Relaxed structures: TaW

Films of TaW with (010) faces were cut to different thicknesses. Each has the bulk's composition, and bare surfaces. Indices refer to the conventional cell of the ordered crystal (Cmme). On the cubic axes of the simpler crystal in which Ta and W aren't told apart, (010) is of the type {110}. The in-plane lattice was held at the bulk's, and all atoms relaxed.

The (010) surface of TaW (Cmme), 4.6 Å film, relaxed in r2SCAN (VASP):
8
Lattice="3.2267 0 0 0 9.0699 0 0 0 15.293" pbc="T T F"
Ta 0 1.169 6.495
Ta 1.613 7.901 6.495
W 1.613 3.392 6.646
W 0 5.678 6.646
W 0 3.392 8.647
W 1.613 5.678 8.647
Ta 1.613 1.169 8.798
Ta 0 7.901 8.798

The (010) surface of TaW (Cmme), 4.6 Å film, relaxed in PBEsol (Quantum ESPRESSO):
8
Lattice="3.1969 0 0 0 9.0238 0 0 0 15.293" pbc="T T F"
Ta 0 1.165 6.507
Ta 1.598 7.859 6.507
W 1.598 3.382 6.642
W 0 5.642 6.642
W 0 3.382 8.651
W 1.598 5.642 8.651
Ta 1.598 1.165 8.786
Ta 0 7.859 8.786

The (010) surface of TaW (Cmme), 6.9 Å film, relaxed in r2SCAN (VASP):
12
Lattice="3.2267 0 0 0 9.0699 0 0 0 17.586" pbc="T T F"
Ta 0 1.208 6.479
Ta 1.613 7.861 6.479
W 1.613 3.456 6.601
W 0 5.613 6.601
Ta 1.613 1.157 8.793
W 0 3.424 8.793
W 1.613 5.646 8.793
Ta 0 7.913 8.793
W 1.613 3.456 10.985
W 0 5.613 10.985
Ta 0 1.208 11.107
Ta 1.613 7.861 11.107

The (010) surface of TaW (Cmme), 6.9 Å film, relaxed in PBEsol (Quantum ESPRESSO):
12
Lattice="3.1969 0 0 0 9.0238 0 0 0 17.586" pbc="T T F"
Ta 0 1.197 6.491
Ta 1.598 7.827 6.491
W 1.598 3.434 6.612
W 0 5.589 6.612
Ta 1.598 1.15 8.793
W 0 3.402 8.793
W 1.598 5.622 8.793
Ta 0 7.874 8.793
W 1.598 3.434 10.974
W 0 5.589 10.974
Ta 0 1.197 11.096
Ta 1.598 7.827 11.096

The (010) surface of TaW (Cmme), 9.2 Å film, relaxed in r2SCAN (VASP):
16
Lattice="3.2267 0 0 0 9.0699 0 0 0 19.8791" pbc="T T F"
Ta 0 1.224 6.473
Ta 1.613 7.845 6.473
W 1.613 3.464 6.606
W 0 5.606 6.606
Ta 1.613 1.166 8.769
W 0 3.435 8.801
W 1.613 5.635 8.801
Ta 0 7.903 8.769
Ta 0 1.166 11.11
W 1.613 3.435 11.078
W 0 5.635 11.078
Ta 1.613 7.903 11.11
W 0 3.464 13.273
W 1.613 5.606 13.273
Ta 1.613 1.224 13.406
Ta 0 7.845 13.406

The (010) surface of TaW (Cmme), 9.2 Å film, relaxed in PBEsol (Quantum ESPRESSO):
16
Lattice="3.1969 0 0 0 9.0238 0 0 0 19.8791" pbc="T T F"
Ta 0 1.214 6.497
Ta 1.598 7.81 6.497
W 1.598 3.443 6.622
W 0 5.58 6.622
Ta 1.598 1.16 8.777
W 0 3.415 8.807
W 1.598 5.609 8.807
Ta 0 7.864 8.777
Ta 0 1.16 11.102
W 1.598 3.415 11.072
W 0 5.609 11.072
Ta 1.598 7.864 11.102
W 0 3.443 13.257
W 1.598 5.58 13.257
Ta 1.598 1.214 13.382
Ta 0 7.81 13.382

The (010) surface of TaW (Cmme), 11.5 Å film, relaxed in r2SCAN (VASP):
20
Lattice="3.2267 0 0 0 9.0699 0 0 0 22.1721" pbc="T T F"
Ta 0 1.232 6.462
Ta 1.613 7.838 6.462
W 1.613 3.463 6.606
W 0 5.607 6.606
Ta 1.613 1.169 8.754
W 0 3.435 8.806
W 1.613 5.635 8.806
Ta 0 7.9 8.754
Ta 0 1.169 11.086
W 1.613 3.443 11.086
W 0 5.627 11.086
Ta 1.613 7.901 11.086
Ta 1.613 1.169 13.418
W 0 3.435 13.366
W 1.613 5.635 13.366
Ta 0 7.9 13.418
W 1.613 3.463 15.566
W 0 5.607 15.566
Ta 0 1.232 15.71
Ta 1.613 7.838 15.71

The (010) surface of TaW (Cmme), 11.5 Å film, relaxed in PBEsol (Quantum ESPRESSO):
20
Lattice="3.1969 0 0 0 9.0238 0 0 0 22.1721" pbc="T T F"
Ta 0 1.216 6.494
Ta 1.598 7.808 6.494
W 1.598 3.441 6.632
W 0 5.583 6.632
Ta 1.598 1.162 8.772
W 0 3.414 8.818
W 1.598 5.609 8.818
Ta 0 7.862 8.772
Ta 0 1.162 11.086
W 1.598 3.423 11.086
W 0 5.601 11.086
Ta 1.598 7.861 11.086
Ta 1.598 1.162 13.4
W 0 3.414 13.354
W 1.598 5.609 13.354
Ta 0 7.862 13.4
W 1.598 3.441 15.54
W 0 5.583 15.54
Ta 0 1.216 15.678
Ta 1.598 7.808 15.678
